Relaxed structures: CoAsO4

In CoAsO4, one Co atom in 4 was replaced by Ni, Zn or Ir. All runs used one cell of 24 atoms, in which the atoms and the lattice relaxed.

Ni substituting for Co in CoAsO4 (Pnc2), 1 in 4, spin-polarized, relaxed in r2SCAN:
24
Lattice="-4.7438 -4.2849 0 4.7032 -4.2398 0 0.0203 4.2623 5.2929" pbc="T T T"
Co -0.02 -4.262 0.003
O -3.166 -5.301 0.176
O 1.556 -5.274 0.173
O -1.597 -3.251 0.173
O 3.125 -3.223 0.176
O -0.879 -5.227 1.351
O -3.851 -3.288 1.382
O 0.839 -3.298 1.351
O -0.893 -0.997 1.382
As -2.383 -4.254 1.583
As 2.343 -4.27 1.583
Co -0.014 -2.114 2.644
Co 0.014 2.114 2.644
O -1.569 -3.162 2.839
O 3.134 -3.153 2.805
O -3.175 -1.123 2.839
O 1.569 -1.087 2.805
O 0.866 -3.058 3.977
O -0.868 -1.164 4.007
O 3.838 -1.182 3.977
O 0.868 1.164 4.007
As -2.372 -2.142 4.225
As 2.352 -2.12 4.207
Ni -0.02 -4.262 5.259

Ni substituting for Co in CoAsO4 (Pnc2), 1 in 4, spin-polarized, relaxed in PBEsol:
24
Lattice="-4.7459 -4.2809 0 4.7198 -4.2519 0 0.013 4.2664 5.2837" pbc="T T T"
Co -0.013 -4.266 0
O -3.164 -5.302 0.186
O 1.548 -5.281 0.185
O -1.574 -3.252 0.185
O 3.138 -3.231 0.186
O -0.855 -5.254 1.336
O 0.829 -3.278 1.336
O -3.869 -3.272 1.364
O -0.877 -1.009 1.364
As -2.378 -4.263 1.58
As 2.352 -4.27 1.58
Co -0.011 -2.121 2.639
Co 0.011 2.121 2.639
O -1.556 -3.16 2.842
O 3.164 -3.157 2.816
O -3.19 -1.12 2.842
O 1.556 -1.095 2.816
O 0.855 -3.09 3.957
O 3.865 -1.162 3.957
O -0.851 -1.146 3.983
O 0.851 1.146 3.983
As -2.373 -2.14 4.229
As 2.36 -2.126 4.204
Ni -0.013 -4.266 5.262

Ni substituting for Co in CoAsO4 (Pnc2), 1 in 4, spin-polarized, relaxed in r2SCAN+rVV10:
24
Lattice="-4.7329 -4.2717 0 4.6897 -4.2236 0 0.0216 4.2477 5.282" pbc="T T T"
Co -0.022 -4.248 0.001
O -3.164 -5.284 0.177
O 1.549 -5.256 0.174
O -1.593 -3.239 0.174
O 3.121 -3.212 0.177
O -0.879 -5.214 1.346
O 0.836 -3.281 1.346
O -3.843 -3.272 1.377
O -0.89 -1 1.377
As 2.336 -4.255 1.582
As -2.379 -4.24 1.582
Co -0.013 -2.108 2.637
Co 0.013 2.108 2.637
O -1.564 -3.153 2.835
O 3.127 -3.143 2.801
O -3.169 -1.118 2.835
O 1.563 -1.081 2.801
O 0.862 -3.052 3.968
O -0.866 -1.156 3.998
O 3.828 -1.172 3.968
O 0.866 1.156 3.998
As -2.366 -2.136 4.216
As 2.345 -2.112 4.2
Ni -0.022 -4.248 5.247

Zn substituting for Co in CoAsO4 (Pnc2), 1 in 4, spin-polarized, relaxed in r2SCAN:
24
Lattice="-4.8101 -4.3158 0 4.7425 -4.2411 0 0.0338 4.2785 5.2864" pbc="T T T"
Co -0.034 -4.278 0.018
O -3.145 -5.341 0.188
O 1.558 -5.289 0.173
O -1.625 -3.268 0.173
O 3.077 -3.216 0.188
O -0.872 -5.246 1.368
O -3.887 -3.309 1.418
O 0.805 -3.311 1.368
O -0.923 -1.007 1.418
As -2.425 -4.282 1.561
As 2.358 -4.275 1.561
Co -0.039 -2.102 2.643
Co 0.039 2.102 2.643
O 3.163 -3.164 2.786
O 1.579 -1.077 2.786
O -1.58 -3.177 2.858
O -3.23 -1.139 2.858
O 0.887 -3.019 3.946
O 3.855 -1.222 3.946
O -0.87 -1.185 4.016
O 0.87 1.185 4.016
As 2.371 -2.121 4.172
As -2.405 -2.158 4.257
Zn -0.034 -4.278 5.139

Zn substituting for Co in CoAsO4 (Pnc2), 1 in 4, spin-polarized, relaxed in PBEsol:
24
Lattice="-4.8151 -4.3181 0 4.7487 -4.2447 0 0.0332 4.2814 5.2988" pbc="T T T"
Co -0.033 -4.281 0.016
O -3.158 -5.345 0.198
O 1.543 -5.291 0.182
O -1.61 -3.272 0.182
O 3.091 -3.218 0.198
O -0.858 -5.271 1.354
O -3.892 -3.293 1.411
O 0.791 -3.292 1.354
O -0.923 -1.026 1.411
As -2.427 -4.281 1.57
As 2.361 -4.282 1.57
Co -0.039 -2.104 2.652
Co 0.039 2.104 2.652
O 3.185 -3.164 2.802
O 1.564 -1.081 2.802
O -1.563 -3.177 2.88
O -3.252 -1.141 2.88
O 0.881 -3.04 3.939
O 3.867 -1.205 3.939
O -0.856 -1.164 4.015
O 0.856 1.164 4.015
As 2.374 -2.122 4.177
As -2.408 -2.159 4.272
Zn -0.033 -4.281 5.16

Zn substituting for Co in CoAsO4 (Pnc2), 1 in 4, spin-polarized, relaxed in r2SCAN+rVV10:
24
Lattice="-4.799 -4.2997 0 4.733 -4.227 0 0.033 4.2633 5.2748" pbc="T T T"
Co -0.033 -4.263 0.016
O -3.139 -5.323 0.191
O 1.554 -5.272 0.174
O -1.619 -3.254 0.174
O 3.073 -3.204 0.191
O -0.869 -5.232 1.364
O -3.88 -3.292 1.412
O 0.803 -3.295 1.364
O -0.919 -1.007 1.412
As -2.42 -4.266 1.56
As 2.354 -4.261 1.56
Co -0.037 -2.096 2.636
Co 0.037 2.096 2.636
O 3.159 -3.155 2.782
O 1.574 -1.072 2.782
O -1.576 -3.168 2.852
O -3.223 -1.131 2.852
O 0.886 -3.013 3.936
O 3.847 -1.213 3.936
O -0.866 -1.177 4.005
O 0.866 1.177 4.005
As -2.399 -2.15 4.248
As 2.366 -2.113 4.165
Zn -0.033 -4.263 5.128

Ir substituting for Co in CoAsO4 (Pnc2), 1 in 4, relaxed in r2SCAN:
24
Lattice="-4.8129 -4.2834 0 4.7926 -4.2607 0 0.0101 4.2721 5.3162" pbc="T T T"
O -3.137 -5.328 0.192
O 1.583 -5.292 0.164
O -1.603 -3.253 0.164
O 3.116 -3.216 0.192
O -0.856 -5.243 1.36
O -3.861 -3.278 1.393
O 0.836 -3.301 1.36
O -0.952 -1.005 1.393
As -2.351 -4.278 1.608
As 2.33 -4.266 1.608
Co -0.013 -2.123 2.661
Co 0.013 2.123 2.661
O -1.59 -3.16 2.85
O 3.192 -3.161 2.822
O -3.223 -1.123 2.85
O 1.601 -1.1 2.822
O 0.914 -3.103 3.953
O -0.874 -1.193 4.03
O 3.878 -1.158 3.953
O 0.874 1.193 4.03
As -2.406 -2.142 4.23
As 2.396 -2.13 4.219
Ir -0.01 -4.272 5.307
Co 0 0 5.31

Ir substituting for Co in CoAsO4 (Pnc2), 1 in 4, relaxed in PBEsol:
24
Lattice="-4.8128 -4.2951 0 4.7971 -4.2774 0 0.0078 4.2863 5.3218" pbc="T T T"
O -3.16 -5.347 0.203
O 1.566 -5.305 0.179
O -1.582 -3.268 0.179
O 3.144 -3.225 0.203
O -0.839 -5.286 1.346
O 0.823 -3.286 1.346
O -3.886 -3.268 1.373
O -0.927 -1.027 1.373
As -2.342 -4.294 1.617
As 2.327 -4.278 1.617
Co -0.011 -2.131 2.664
Co 0.011 2.131 2.664
O 3.216 -3.168 2.841
O 1.581 -1.11 2.841
O -1.57 -3.164 2.863
O -3.243 -1.131 2.863
O 0.893 -3.143 3.945
O 3.904 -1.134 3.945
O -0.861 -1.173 4.018
O 0.861 1.173 4.018
As -2.406 -2.148 4.233
As 2.399 -2.139 4.231
Ir -0.008 -4.286 5.313
Co 0 0 5.318

Ir substituting for Co in CoAsO4 (Pnc2), 1 in 4, relaxed in r2SCAN+rVV10:
24
Lattice="-4.804 -4.2681 0 4.7831 -4.2448 0 0.0104 4.2565 5.3044" pbc="T T T"
O -3.13 -5.31 0.194
O 1.578 -5.273 0.164
O -1.599 -3.24 0.164
O 3.109 -3.203 0.194
O -0.853 -5.229 1.356
O -3.852 -3.261 1.389
O 0.832 -3.284 1.356
O -0.952 -1.007 1.389
As -2.346 -4.263 1.606
As 2.325 -4.25 1.606
Co -0.012 -2.114 2.653
Co 0.012 2.114 2.653
O -1.585 -3.15 2.845
O 3.187 -3.151 2.816
O -3.219 -1.118 2.845
O 1.596 -1.094 2.816
O 0.913 -3.095 3.941
O 3.87 -1.15 3.941
O -0.871 -1.185 4.02
O 0.871 1.185 4.02
As -2.402 -2.134 4.221
As 2.392 -2.122 4.212
Ir -0.01 -4.256 5.295
Co 0 0 5.296
